Relaxed structures: Pd8TeS

Shear strain was applied to Pd8TeS between [110] and [001]. The strain is the decrease of the right angle between them, in hundredths of a radian. Only the atoms relaxed in the strained cells.

Pd8TeS (P-4), +1.5% shear strain between [110] and [001], relaxed in r2SCAN:
10
Lattice="3.7426 0.028 3.7426 3.7426 0.028 -3.7426 0.043 5.7211 0" pbc="T T T"
Pd 4.306 3.704 -2.191
Pd 4.262 0.967 -1.407
Pd 1.568 2.039 -0.541
Pd 2.375 4.796 -0.506
S 3.754 2.887 -0.001
Te 7.523 5.776 0.003
Pd 5.944 2.091 0.527
Pd 5.195 4.815 0.518
Pd 3.238 0.978 1.413
Pd 3.238 3.721 2.184

Pd8TeS (P-4), +1.5% shear strain between [110] and [001], relaxed in PBEsol:
10
Lattice="3.7005 0.0278 3.7005 3.7005 0.0278 -3.7005 0.0426 5.6744 0" pbc="T T T"
Pd 4.26 3.662 -2.171
Pd 4.222 0.958 -1.379
Pd 1.547 2.034 -0.54
Pd 2.36 4.757 -0.506
S 3.713 2.864 -0.001
Te 7.439 5.729 0.003
Pd 5.882 2.084 0.523
Pd 5.124 4.775 0.521
Pd 3.195 0.972 1.386
Pd 3.197 3.681 2.164

Pd8TeS (P-4), +1.5% shear strain between [110] and [001], relaxed in HSE06:
10
Lattice="3.7318 0.0279 3.7318 3.7318 0.0279 -3.7318 0.0429 5.7094 0" pbc="T T T"
Pd 4.282 3.714 -2.165
Pd 4.234 0.974 -1.422
Pd 1.582 2.018 -0.524
Pd 2.349 4.775 -0.488
Te 7.457 0.055 0.004
S 3.741 2.881 -0.002
Pd 5.906 2.071 0.512
Pd 5.198 4.798 0.499
Pd 3.247 0.985 1.427
Pd 3.246 3.728 2.159

Pd8TeS (P-4), +3% shear strain between [110] and [001], relaxed in r2SCAN:
10
Lattice="3.7426 0.056 3.7426 3.7426 0.056 -3.7426 0.0861 5.7211 0" pbc="T T T"
Pd 4.337 3.723 -2.193
Pd 4.271 0.988 -1.404
Pd 1.581 2.041 -0.548
Pd 2.418 4.817 -0.501
S 3.765 2.91 -0.003
Te 7.561 5.83 0.007
Pd 5.958 2.146 0.519
Pd 5.238 4.856 0.526
Pd 3.244 1.012 1.418
Pd 3.268 3.757 2.179

Pd8TeS (P-4), +3% shear strain between [110] and [001], relaxed in PBEsol:
10
Lattice="3.7005 0.0555 3.7005 3.7005 0.0555 -3.7005 0.0851 5.6744 0" pbc="T T T"
Pd 4.289 3.679 -2.173
Pd 4.231 0.978 -1.376
Pd 1.56 2.037 -0.549
Pd 2.403 4.778 -0.5
S 3.725 2.887 -0.003
Te 7.477 5.783 0.006
Pd 5.897 2.137 0.514
Pd 5.166 4.814 0.53
Pd 3.201 1.006 1.39
Pd 3.225 3.718 2.159

Pd8TeS (P-4), +3% shear strain between [110] and [001], relaxed in HSE06:
10
Lattice="3.7318 0.0558 3.7318 3.7318 0.0558 -3.7318 0.0858 5.7094 0" pbc="T T T"
Pd 4.316 3.734 -2.166
Pd 4.244 0.996 -1.42
Pd 1.593 2.02 -0.53
Pd 2.391 4.794 -0.484
S 3.749 2.903 -0.005
Te 7.536 5.819 0.007
Pd 5.918 2.126 0.506
Pd 5.241 4.841 0.506
Pd 3.254 1.018 1.431
Pd 3.278 3.764 2.154

Pd8TeS (P-4), +4.5% shear strain between [110] and [001], relaxed in r2SCAN:
10
Lattice="3.7426 0.0839 3.7426 3.7426 0.0839 -3.7426 0.1291 5.7211 0" pbc="T T T"
Pd 4.368 3.742 -2.194
Pd 4.279 1.009 -1.403
Pd 1.593 2.044 -0.557
Pd 2.463 4.838 -0.495
S 3.775 2.929 -0.005
Te 7.6 5.883 0.01
Pd 5.972 2.203 0.511
Pd 5.282 4.9 0.537
Pd 3.249 1.046 1.423
Pd 3.297 3.795 2.173

Pd8TeS (P-4), +4.5% shear strain between [110] and [001], relaxed in PBEsol:
10
Lattice="3.7005 0.0833 3.7005 3.7005 0.0833 -3.7005 0.1277 5.6744 0" pbc="T T T"
Pd 4.319 3.697 -2.174
Pd 4.24 0.998 -1.374
Pd 1.573 2.041 -0.559
Pd 2.446 4.8 -0.493
S 3.735 2.907 -0.004
Te 7.516 5.835 0.01
Pd 5.911 2.192 0.504
Pd 5.21 4.857 0.542
Pd 3.205 1.042 1.396
Pd 3.253 3.757 2.153

Pd8TeS (P-4), +4.5% shear strain between [110] and [001], relaxed in HSE06:
10
Lattice="3.7318 0.0838 3.7318 3.7318 0.0838 -3.7318 0.1288 5.7094 0" pbc="T T T"
Pd 4.35 3.755 -2.166
Pd 4.253 1.018 -1.419
Pd 1.604 2.023 -0.537
Pd 2.434 4.813 -0.479
S 3.755 2.92 -0.009
Te 7.574 5.872 0.01
Pd 5.93 2.183 0.499
Pd 5.286 4.887 0.516
Pd 3.26 1.052 1.435
Pd 3.312 3.801 2.148
